Relaxed structures: Nb2Pd

In Nb2Pd, one Nb atom in 16 (next to 13 Nb and 1 Pd) was replaced by V, Hf or Ta. All runs used one cell of 24 atoms, in which the atoms and the lattice relaxed.

Nb2Pd (P4/nmm), relaxed in HSE06:
{"group": "P4/nmm", "origin": 2, "cell": {"a": 3.288, "c": 9.345}, "sites": [["Nb", "2c", 0.25, 0.25, 0.0843], ["Nb", "2c", 0.25, 0.25, 0.735], ["Pd", "2c", 0.25, 0.25, 0.4139]]}

Nb2Pd (P4/nmm), relaxed in HISS:
{"group": "P4/nmm", "origin": 2, "cell": {"a": 3.28, "c": 9.381}, "sites": [["Nb", "2c", 0.25, 0.25, 0.0846], ["Nb", "2c", 0.25, 0.25, 0.7347], ["Pd", "2c", 0.25, 0.25, 0.4137]]}

V substituting for Nb (next to 13 Nb and 1 Pd) in Nb2Pd (P4/nmm), 1 in 16, relaxed in r2SCAN:
{"group": "I4mm", "cell": {"a": 6.579, "c": 18.645}, "sites": [["Nb", "2a", 0, 0, 0.3677], ["Nb", "2a", 0, 0, 0.542], ["Nb", "2a", 0, 0, 0.8689], ["Nb", "4b", 0, 0.5, 0.0427], ["Nb", "4b", 0, 0.5, 0.367], ["Nb", "8c", 0.2475, 0.2475, 0.1316], ["Nb", "8c", 0.2477, 0.2477, 0.9589], ["Pd", "2a", 0, 0, 0.2068], ["Pd", "2a", 0, 0, 0.706], ["Pd", "4b", 0, 0.5, 0.2074], ["Pd", "8c", 0.2494, 0.2494, 0.7927], ["V", "2a", 0, 0, 0.0415]]}

V substituting for Nb (next to 13 Nb and 1 Pd) in Nb2Pd (P4/nmm), 1 in 16, relaxed in PBEsol:
{"group": "I4mm", "cell": {"a": 6.534, "c": 18.451}, "sites": [["Nb", "2a", 0, 0, 0.3675], ["Nb", "2a", 0, 0, 0.542], ["Nb", "2a", 0, 0, 0.8688], ["Nb", "4b", 0, 0.5, 0.0426], ["Nb", "4b", 0, 0.5, 0.3669], ["Nb", "8c", 0.2476, 0.2476, 0.1318], ["Nb", "8c", 0.2478, 0.2478, 0.9589], ["Pd", "2a", 0, 0, 0.2073], ["Pd", "2a", 0, 0, 0.7064], ["Pd", "4b", 0, 0.5, 0.2077], ["Pd", "8c", 0.2493, 0.2493, 0.7924], ["V", "2a", 0, 0, 0.0415]]}

V substituting for Nb (next to 13 Nb and 1 Pd) in Nb2Pd (P4/nmm), 1 in 16, relaxed in HSE06:
{"group": "I4mm", "cell": {"a": 6.548, "c": 18.652}, "sites": [["Nb", "2a", 0, 0, 0.3683], ["Nb", "2a", 0, 0, 0.5418], ["Nb", "2a", 0, 0, 0.8691], ["Nb", "4b", 0, 0.5, 0.0427], ["Nb", "4b", 0, 0.5, 0.3672], ["Nb", "8c", 0.2473, 0.2473, 0.131], ["Nb", "8c", 0.2473, 0.2473, 0.9591], ["Pd", "2a", 0, 0, 0.2063], ["Pd", "2a", 0, 0, 0.7054], ["Pd", "4b", 0, 0.5, 0.2069], ["Pd", "8c", 0.2495, 0.2495, 0.7934], ["V", "2a", 0, 0, 0.0413]]}

V substituting for Nb (next to 13 Nb and 1 Pd) in Nb2Pd (P4/nmm), 1 in 16, relaxed in HISS:
{"group": "I4mm", "cell": {"a": 6.531, "c": 18.716}, "sites": [["Nb", "2a", 0, 0, 0.3683], ["Nb", "2a", 0, 0, 0.542], ["Nb", "2a", 0, 0, 0.8683], ["Nb", "4b", 0, 0.5, 0.0429], ["Nb", "4b", 0, 0.5, 0.3671], ["Nb", "8c", 0.2468, 0.2468, 0.9592], ["Nb", "8c", 0.2469, 0.2469, 0.131], ["Pd", "2a", 0, 0, 0.2062], ["Pd", "2a", 0, 0, 0.7053], ["Pd", "4b", 0, 0.5, 0.2068], ["Pd", "8c", 0.2499, 0.2499, 0.7935], ["V", "2a", 0, 0, 0.0417]]}

Hf substituting for Nb (next to 13 Nb and 1 Pd) in Nb2Pd (P4/nmm), 1 in 16, relaxed in r2SCAN:
{"group": "I4mm", "cell": {"a": 6.629, "c": 18.713}, "sites": [["Hf", "2a", 0, 0, 0.0414], ["Nb", "2a", 0, 0, 0.3667], ["Nb", "2a", 0, 0, 0.5423], ["Nb", "2a", 0, 0, 0.8682], ["Nb", "4b", 0, 0.5, 0.0423], ["Nb", "4b", 0, 0.5, 0.3666], ["Nb", "8c", 0.2462, 0.2462, 0.4565], ["Nb", "8c", 0.2474, 0.2474, 0.6342], ["Pd", "2a", 0, 0, 0.2064], ["Pd", "2a", 0, 0, 0.7087], ["Pd", "4b", 0, 0.5, 0.208], ["Pd", "8c", 0.2498, 0.2498, 0.7924]]}

Hf substituting for Nb (next to 13 Nb and 1 Pd) in Nb2Pd (P4/nmm), 1 in 16, relaxed in PBEsol:
{"group": "I4mm", "cell": {"a": 6.581, "c": 18.513}, "sites": [["Hf", "2a", 0, 0, 0.0416], ["Nb", "2a", 0, 0, 0.3667], ["Nb", "2a", 0, 0, 0.5422], ["Nb", "2a", 0, 0, 0.8677], ["Nb", "4b", 0, 0.5, 0.0421], ["Nb", "4b", 0, 0.5, 0.3666], ["Nb", "8c", 0.2465, 0.2465, 0.4567], ["Nb", "8c", 0.2476, 0.2476, 0.6342], ["Pd", "2a", 0, 0, 0.2071], ["Pd", "2a", 0, 0, 0.7091], ["Pd", "4b", 0, 0.5, 0.2082], ["Pd", "8c", 0.25, 0.25, 0.7921]]}

Hf substituting for Nb (next to 13 Nb and 1 Pd) in Nb2Pd (P4/nmm), 1 in 16, relaxed in HSE06:
{"group": "I4mm", "cell": {"a": 6.599, "c": 18.739}, "sites": [["Hf", "2a", 0, 0, 0.0409], ["Nb", "2a", 0, 0, 0.367], ["Nb", "2a", 0, 0, 0.5421], ["Nb", "2a", 0, 0, 0.8688], ["Nb", "4b", 0, 0.5, 0.0425], ["Nb", "4b", 0, 0.5, 0.3667], ["Nb", "8c", 0.2456, 0.2456, 0.4565], ["Nb", "8c", 0.247, 0.247, 0.634], ["Pd", "2a", 0, 0, 0.2057], ["Pd", "2a", 0, 0, 0.7082], ["Pd", "4b", 0, 0.5, 0.2075], ["Pd", "8c", 0.2496, 0.2496, 0.7929]]}

Hf substituting for Nb (next to 13 Nb and 1 Pd) in Nb2Pd (P4/nmm), 1 in 16, relaxed in HISS:
{"group": "I4mm", "cell": {"a": 6.583, "c": 18.805}, "sites": [["Hf", "2a", 0, 0, 0.0407], ["Nb", "2a", 0, 0, 0.3666], ["Nb", "2a", 0, 0, 0.5423], ["Nb", "2a", 0, 0, 0.8689], ["Nb", "4b", 0, 0.5, 0.0428], ["Nb", "4b", 0, 0.5, 0.3665], ["Nb", "8c", 0.2452, 0.2452, 0.4565], ["Nb", "8c", 0.2468, 0.2468, 0.6342], ["Pd", "2a", 0, 0, 0.2055], ["Pd", "2a", 0, 0, 0.7081], ["Pd", "4b", 0, 0.5, 0.2075], ["Pd", "8c", 0.2495, 0.2495, 0.793]]}

Ta substituting for Nb (next to 13 Nb and 1 Pd) in Nb2Pd (P4/nmm), 1 in 16, relaxed in r2SCAN:
{"group": "I4mm", "cell": {"a": 6.608, "c": 18.684}, "sites": [["Nb", "2a", 0, 0, 0.3669], ["Nb", "2a", 0, 0, 0.5419], ["Nb", "2a", 0, 0, 0.8684], ["Nb", "4b", 0, 0.5, 0.0423], ["Nb", "4b", 0, 0.5, 0.3668], ["Nb", "8c", 0.2495, 0.2495, 0.4576], ["Nb", "8c", 0.25, 0.25, 0.633], ["Pd", "2a", 0, 0, 0.2074], ["Pd", "2a", 0, 0, 0.7073], ["Pd", "4b", 0, 0.5, 0.2075], ["Pd", "8c", 0.2495, 0.2495, 0.7925], ["Ta", "2a", 0, 0, 0.0423]]}

Ta substituting for Nb (next to 13 Nb and 1 Pd) in Nb2Pd (P4/nmm), 1 in 16, relaxed in PBEsol:
{"group": "I4mm", "cell": {"a": 6.562, "c": 18.488}, "sites": [["Nb", "2a", 0, 0, 0.3667], ["Nb", "2a", 0, 0, 0.5419], ["Nb", "2a", 0, 0, 0.868], ["Nb", "4b", 0, 0.5, 0.0422], ["Nb", "4b", 0, 0.5, 0.3667], ["Nb", "8c", 0.2495, 0.2495, 0.4576], ["Nb", "8c", 0.2499, 0.2499, 0.6331], ["Pd", "2a", 0, 0, 0.2077], ["Pd", "2a", 0, 0, 0.7078], ["Pd", "4b", 0, 0.5, 0.2079], ["Pd", "8c", 0.2496, 0.2496, 0.7922], ["Ta", "2a", 0, 0, 0.0424]]}

Ta substituting for Nb (next to 13 Nb and 1 Pd) in Nb2Pd (P4/nmm), 1 in 16, relaxed in HSE06:
{"group": "I4mm", "cell": {"a": 6.575, "c": 18.709}, "sites": [["Nb", "2a", 0, 0, 0.3674], ["Nb", "2a", 0, 0, 0.5418], ["Nb", "2a", 0, 0, 0.8689], ["Nb", "4b", 0, 0.5, 0.0423], ["Nb", "4b", 0, 0.5, 0.3672], ["Nb", "8c", 0.2493, 0.2493, 0.4576], ["Nb", "8c", 0.2498, 0.2498, 0.6327], ["Pd", "2a", 0, 0, 0.2067], ["Pd", "2a", 0, 0, 0.7068], ["Pd", "4b", 0, 0.5, 0.207], ["Pd", "8c", 0.2495, 0.2495, 0.7931], ["Ta", "2a", 0, 0, 0.0421]]}

Ta substituting for Nb (next to 13 Nb and 1 Pd) in Nb2Pd (P4/nmm), 1 in 16, relaxed in HISS:
{"group": "I4mm", "cell": {"a": 6.556, "c": 18.795}, "sites": [["Nb", "2a", 0, 0, 0.3671], ["Nb", "2a", 0, 0, 0.542], ["Nb", "2a", 0, 0, 0.8689], ["Nb", "4b", 0, 0.5, 0.0425], ["Nb", "4b", 0, 0.5, 0.3669], ["Nb", "8c", 0.2492, 0.2492, 0.4574], ["Nb", "8c", 0.2497, 0.2497, 0.6329], ["Pd", "2a", 0, 0, 0.2066], ["Pd", "2a", 0, 0, 0.7066], ["Pd", "4b", 0, 0.5, 0.2069], ["Pd", "8c", 0.2494, 0.2494, 0.7932], ["Ta", "2a", 0, 0, 0.0422]]}
